Os6GeAs (R-3m)

This crystal was built from Ru6GeSi (R-3m; itself made from Mn3Ge by substitution) by replacing Si by As, then replacing Ru by Os.

How was it computed?
We optimised the atoms and lattice with plane-wave PBEsol in VASP, keeping the symmetry. For comparison we relaxed it with the machine-learned potential PET-OMat-S.

Computing times, on virtual CPUs of a shared server
Method | k-points | One run
PBEsol (VASP) | 10×10×10 | 3.5 min on 2 CPUs
PET-OMat-S | n/a | under 1 s on 1 CPU
One run is the wall time to compute the 8-atom cell from scratch, at fixed geometry with those k-points, plus any analysis of its bands, orbitals and charges, which differs between methods.

A machine-learned potential finds that this structure, once disturbed, distorts and gains at least 117 meV per atom. The density of states is a broadened average over interpolated bands, and can be 20% or more from the value at the Fermi level itself.

Where are the atoms?
The crystal is trigonal (R-3m). Its primitive cell in POSCAR format:
Os6GeAs
1.0
-4.2988 0 0
2.1494 -3.7229 0
2.1494 1.241 7.2378
As Ge Os
1 1 6
Direct
0 0.5 0.5
0 0 0
0.7777 0.3888 0.1665
0.2687 0.1344 0.4031
0.4695 0.7347 0.2042
0.7313 0.8656 0.5969
0.2223 0.6112 0.8335
0.5305 0.2653 0.7958

What does the calculation predict?
Property | Method and value
Formation energy (eV/atom) | PBEsol gives 0.607, PET-OMat-S gives 0.585
Volume per atom (Å³) | PBEsol gives 14.48, PET-OMat-S gives 15.03
Density of states at E_F (states/eV per atom) | PBEsol gives 0.88

It has no band gap in PBEsol, and the states at the Fermi level are mainly Os d.

What is known of its stability?
At 0 K, PET-OMat-S finds it unstable, with imaginary vibration at the zone centre (down to 32i cm⁻¹). In PBEsol it is unstable against its elements.